Relaxed structures: WReO6

One point defect at a time was put into WReO6: O vacancy (next to 1 Re and 1 W); Re vacancy; Cu interstitial. The perfect cell has 32 atoms. Its lattice was held, and the atoms relaxed.

A neutral O vacancy (next to 1 Re and 1 W) in WReO6 (P4/mmm), 32-atom cell, relaxed in PBE (VASP):
{"group": "I4mm", "cell": {"a": 7.627, "c": 15.265}, "sites": [["O", "2a", 0, 0, 0.378], ["O", "2a", 0, 0, 0.6259], ["O", "2a", 0, 0, 0.8736], ["O", "4b", 0, 0.5, 0.1252], ["O", "4b", 0, 0.5, 0.3745], ["O", "8d", 0, 0.2448, 0.2447], ["O", "8d", 0, 0.246, 0.002], ["O", "8d", 0, 0.2501, 0.75], ["O", "8d", 0, 0.2504, 0.5017], ["Re", "2a", 0, 0, 0.5048], ["Re", "2a", 0, 0, 0.9901], ["Re", "4b", 0, 0.5, 0.0013], ["W", "2a", 0, 0, 0.2629], ["W", "2a", 0, 0, 0.7467], ["W", "4b", 0, 0.5, 0.2497]]}

A neutral Re vacancy in WReO6 (P4/mmm), 32-atom cell, relaxed in PBE (VASP):
{"group": "I4/mmm", "cell": {"a": 7.627, "c": 15.265}, "sites": [["O", "4e", 0, 0, 0.1224], ["O", "4e", 0, 0, 0.3809], ["O", "8g", 0, 0.5, 0.1252], ["O", "8i", 0, 0.2633, 0], ["O", "8j", 0, 0.2496, 0.5], ["O", "16n", 0, 0.2506, 0.2508], ["Re", "2b", 0, 0, 0.5], ["Re", "4c", 0, 0.5, 0], ["W", "4d", 0, 0.5, 0.25], ["W", "4e", 0, 0, 0.2354]]}

A neutral Cu interstitial in WReO6 (P4/mmm), 32-atom cell, relaxed in PBE (VASP):
{"group": "I4mm", "cell": {"a": 7.627, "c": 15.265}, "sites": [["Cu", "2a", 0, 0, 0.4218], ["O", "8c", 0.2493, 0.2493, 0.373], ["O", "8c", 0.2495, 0.2495, 0.1239], ["O", "8d", 0, 0.2477, 0.4977], ["O", "8d", 0, 0.2496, 0.2488], ["O", "8d", 0, 0.2496, 0.7483], ["O", "8d", 0, 0.2499, 0.9988], ["Re", "8c", 0.2496, 0.2496, 0.7484], ["W", "8c", 0.2472, 0.2472, 0.9994]]}
